Crystal record: Zn3Al5 (R-3m)

Zn3Al5 was derived from Zn3Ga5 (R-3m) by replacing Ga by Al.

Structure relaxed by r2SCAN in our DFT code. Relaxed separately: the hybrid HSE06 (our DFT code), the machine-learned potential MACE-MPA-0 and the hybrid HISS (our DFT code).

Computing times, on virtual CPUs of a shared AMD EPYC server
Method | k-points | One run
r2SCAN (our DFT code) | 8×8×8 | 37 s on 1 CPU
r2SCAN (GPAW) | 8×8×8 | not given
r2SCAN+D3(BJ) (GPAW) | 8×8×8 | not given
HISS (our DFT code) | 7×7×7 | 34 s on 4 CPUs
HSE06 (our DFT code) | 7×7×7 | 33 s on 4 CPUs
MACE-MPA-0 | n/a | under 1 s on 1 CPU
One run is the wall time to compute the 8-atom cell from scratch, at fixed geometry with those k-points, plus any analysis of its bands, orbitals and charges, which differs between methods.

The cell's proportions changed by 24% as it relaxed. r2SCAN: This metal's shear constants change too much with the k-mesh or smearing to give. HSE06 tends to make a metal's bands too wide and its moments too large, so a GGA is often nearer to measurement. HISS tends to make a metal's bands too wide and its moments too large, so a GGA is often nearer to measurement. HISS is a doubly range-separated hybrid on PBE, with exact exchange only at middle range. The density of states is a broadened average over interpolated bands, and can be 20% or more from the value at the Fermi level itself.

The crystal is trigonal (R-3m). Its primitive cell in POSCAR format:
Zn3Al5
1.0
2.8293 1.6335 4.4668
-2.8293 1.6335 4.4668
0 -3.267 4.4668
Zn Al
3 5
Direct
0 0 0.5
0.5 0 0
0 0.5 0
0 0 0
0.5 0.5 0.5
0.5 0.5 0
0 0.5 0.5
0.5 0 0.5

Method | Formation energy (eV/atom) | Volume per atom (Å³) | Bulk modulus (GPa) | Density of states within 0.4 eV of E_F (states/eV per atom)
r2SCAN | 0.040 | 15.48 | 89 | 0.35
HSE06 | 0.023 | 16.02 | 80 | 0.28
MACE-MPA-0 | 0.025 | 16.11 | 71 | n/a
HISS | n/a | 15.81 | 85 | 0.27

It has no band gap in r2SCAN. It has none in HISS or HSE06 either.

At 0 K, PBEsol in our DFT code finds no imaginary vibration at the zone centre. In r2SCAN it is unstable against its elements.